Relaxed structures: TiMoS2Te2

Biaxial strain was applied to TiMoS2Te2 in the (0001) plane. Positive strain is tensile. Indices refer to the conventional cell of the ordered crystal (P-6m2). The atoms and the rest of the lattice relaxed, so that the only stress is the imposed one.

TiMoS2Te2 (P-6m2), +0.5% biaxial strain in the (0001) plane, relaxed in rev-vdW-DF2 (VASP):
{"group": "P-6m2", "cell": {"a": 3.324, "c": 13.555}, "sites": [["Mo", "1e", "2/3", "1/3", 0], ["S", "2g", 0, 0, 0.1121], ["Te", "2i", "2/3", "1/3", 0.3524], ["Ti", "1b", 0, 0, 0.5]]}

TiMoS2Te2 (P-6m2), +1% biaxial strain in the (0001) plane, relaxed in rev-vdW-DF2 (VASP):
{"group": "P-6m2", "cell": {"a": 3.341, "c": 13.492}, "sites": [["Mo", "1e", "2/3", "1/3", 0], ["S", "2g", 0, 0, 0.1122], ["Te", "2i", "2/3", "1/3", 0.3528], ["Ti", "1b", 0, 0, 0.5]]}

TiMoS2Te2 (P-6m2), +1.5% biaxial strain in the (0001) plane, relaxed in rev-vdW-DF2 (VASP):
{"group": "P-6m2", "cell": {"a": 3.357, "c": 13.41}, "sites": [["Mo", "1e", "2/3", "1/3", 0], ["S", "2g", 0, 0, 0.1125], ["Te", "2i", "2/3", "1/3", 0.3533], ["Ti", "1b", 0, 0, 0.5]]}

TiMoS2Te2 (P-6m2), +1.5% biaxial strain in the (0001) plane, other dimensions held, relaxed in rev-vdW-DF2 (VASP):
{"group": "P-6m2", "cell": {"a": 3.357, "c": 13.6}, "sites": [["Mo", "1e", "2/3", "1/3", 0], ["S", "2g", 0, 0, 0.1111], ["Te", "2i", "2/3", "1/3", 0.3548], ["Ti", "1b", 0, 0, 0.5]]}
